Relaxed structures: Cd6TeSe5

In Cd6TeSe5, every Cd atom was replaced by Mg or Hg. Each began in the structure of Cd6TeSe5, and the atoms and the lattice relaxed within its symmetry.

Cd6TeSe5 (P1), relaxed in r2SCAN:
12
Lattice="-4.3048 -0.0287 0.0003 0.0497 7.3924 -0.0006 2.1284 -3.6812 -10.0053" pbc="T T T"
Cd -1.072 -1.826 -9.965
Se 1.072 -1.855 -8.339
Te -1.052 1.823 -8.336
Cd -2.295 -0.069 -6.609
Cd 0.1 3.751 -6.61
Se -1.08 -1.839 -4.961
Se -3.21 1.838 -4.963
Cd -1.05 1.815 -3.351
Cd -3.172 5.494 -3.319
Se -2.203 0.025 -1.708
Se 0.046 3.659 -1.708
Cd -1.02 5.568 -0.164

Mg6TeSe5 (C2/m), relaxed in PBEsol:
{"group": "C2/m", "cell": {"a": 20.303, "b": 3.911, "c": 6.777, "beta": 109.46}, "sites": [["Mg", "4i", 0.0848, 0, 0.239], ["Mg", "4i", 0.0893, 0.5, 0.7686], ["Mg", "4i", 0.2477, 0, 0.7374], ["Se", "2b", 0, 0.5, 0], ["Se", "4i", 0.1668, 0.5, 0.4973], ["Se", "4i", 0.1703, 0, 0.0061], ["Te", "2c", 0, 0, 0.5]]}

Mg6TeSe5 (started in C2/m), relaxed in r2SCAN:
{"group": "P-1", "cell": {"a": 3.929, "b": 6.808, "c": 10.391, "alpha": 70.91, "beta": 79.11, "gamma": 89.99}, "sites": [["Mg", "2i", 0.0846, 0.2396, 0.8303], ["Mg", "2i", 0.248, 0.738, 0.5042], ["Mg", "2i", 0.4112, 0.2319, 0.1783], ["Se", "1d", 0.5, 0, 0], ["Se", "2i", 0.1694, 0.0056, 0.6606], ["Se", "2i", 0.3324, 0.5019, 0.3347], ["Te", "1c", 0, 0.5, 0]]}

Hg6TeSe5 (P1), relaxed in PBEsol:
12
Lattice="-4.3329 -0.0248 -0.0149 0.043 7.4272 0.0229 2.1117 -3.7311 -9.7466" pbc="T T T"
Se 1.082 -1.98 -8.107
Te -1.005 1.675 -8.119
Hg -2.915 -0.076 -6.464
Hg -0.693 3.765 -6.444
Se -3.228 1.911 -4.872
Se -1.096 -1.739 -4.831
Hg -0.733 1.221 -3.273
Hg -2.833 4.853 -3.219
Se -2.307 0.047 -1.672
Se -0.074 3.699 -1.618
Hg -0.702 6.229 -0.075
Hg -2.864 2.428 -0.009

Hg6TeSe5 (P1), relaxed in r2SCAN:
12
Lattice="-4.4947 -0.0035 -0.0084 0.0065 7.7323 0.0196 2.2255 -3.8904 -9.9751" pbc="T T T"
Se 1.065 -1.948 -8.279
Te -1.124 1.906 -8.324
Hg 1.241 -0.06 -6.616
Hg -0.983 3.929 -6.587
Se 1.085 1.865 -4.996
Se -1.178 5.794 -4.911
Hg -0.635 1.075 -3.361
Hg -2.848 4.897 -3.279
Se -2.243 0.07 -1.725
Se 0.087 3.822 -1.642
Hg -2.824 2.734 -0.019
Hg -0.699 6.708 -0.046

Hg6TeSe5 (P1), held on the lattice of Cd6TeSe5, relaxed in PBEsol:
12
Lattice="-4.2777 -0.0309 0.0005 0.0536 7.3438 -0.0006 2.1133 -3.6558 -9.8367" pbc="T T T"
Se 1.11 -1.952 -8.187
Te -0.948 1.663 -8.202
Hg -2.844 -0.059 -6.517
Hg -0.648 3.742 -6.512
Se -1.052 -1.695 -4.856
Se -3.158 1.911 -4.903
Hg -0.723 1.232 -3.306
Hg -2.785 4.819 -3.254
Se -2.291 0.045 -1.691
Se -0.078 3.665 -1.655
Hg -0.687 6.153 -0.098
Hg -2.839 2.385 -0.003

Hg6TeSe5 (P1), held on the lattice of Cd6TeSe5, relaxed in r2SCAN:
12
Lattice="-4.3047 -0.0287 0.0004 0.0497 7.3923 -0.0006 2.1284 -3.6812 -10.0053" pbc="T T T"
Se 1.09 -1.924 -8.319
Te -0.99 1.732 -8.349
Hg 1.348 -0.034 -6.628
Hg -0.767 3.766 -6.62
Se -3.203 1.879 -4.996
Se -1.088 -1.756 -4.934
Hg -0.673 1.155 -3.369
Hg -2.762 4.775 -3.305
Se -2.249 0.053 -1.729
Se -0.018 3.683 -1.672
Hg -0.664 6.282 -0.093
Hg -2.784 2.483 -0.014
